Trigonal Sr5Nb4O15 from first principles

This crystal was built from Ba5Nb4O15 (P-3m1) by replacing Ba by Sr.

Method
HSE06: hybrid DFT (VASP), gave the structure
r2SCAN: meta-GGA DFT (VASP), relaxed for itself
MACE-MPA-0: machine-learned potential, relaxed for itself

Computing times, on virtual CPUs of a shared Intel Xeon server
Method | k-points | One run
HSE06 (VASP) | 2×2×1 | 6.2 min on 8 CPUs
r2SCAN (VASP) | 4×4×2 | 2.8 min on 4 CPUs
r2SCAN0 (VASP) | 3×3×1 | 9.6 min on 8 CPUs
MACE-MPA-0 | n/a | under 1 s on 1 CPU
One run is the wall time to compute the 24-atom cell from scratch, at fixed geometry with those k-points, plus any analysis of its bands, orbitals and charges, which differs between methods. Semilocal runs correct the energies, forces and stresses of HSE06 (VASP) for a coarse k-mesh, and a single run's time leaves them out.

A machine-learned potential finds that this structure, once disturbed, distorts and gains at least 12 meV per atom. The HSE06 k-mesh is coarse, which can put its gap about 0.1 eV off.

Structure
The crystal is trigonal (P-3m1). Its primitive cell in extended XYZ format, in Å:
24
Lattice="5.6526 0 0 -2.8263 4.8953 0 0 0 11.5059" pbc="T T T"
O 2.826 0 0
O -1.413 2.448 0
O 1.413 2.448 0
O -1.402 4.073 4.492
O 4.228 0.822 7.014
O 0 1.644 4.492
O 2.826 3.251 7.014
O 1.402 4.073 4.492
O 1.424 0.822 7.014
O -1.417 4.082 9.288
O 4.244 0.813 2.218
O 0 1.627 9.288
O 2.826 3.268 2.218
O 1.417 4.082 9.288
O 1.409 0.813 2.218
Nb 0 0 3.674
Nb 0 0 7.832
Nb 0 3.264 10.293
Nb 2.826 1.632 1.213
Sr 0 0 0
Sr 0 3.264 2.509
Sr 2.826 1.632 8.997
Sr 0 3.264 6.46
Sr 2.826 1.632 5.046

Properties
Property | HSE06 | r2SCAN | MACE-MPA-0
Band gap (eV) | 4.18 | 3.11 | n/a
Formation energy (eV/atom) | −3.076 | −3.253 | −3.015
Volume per atom (Å³) | 13.27 | 13.35 | 13.90
Harmonic-mean electron mass (m_e) | n/a | 0.860 | n/a

In HSE06 the gap is indirect; the conduction edge is mainly Nb d.

Experiment
A sample of this composition has been made, with a cell that fits P-3c1 (Samui et al., 2023).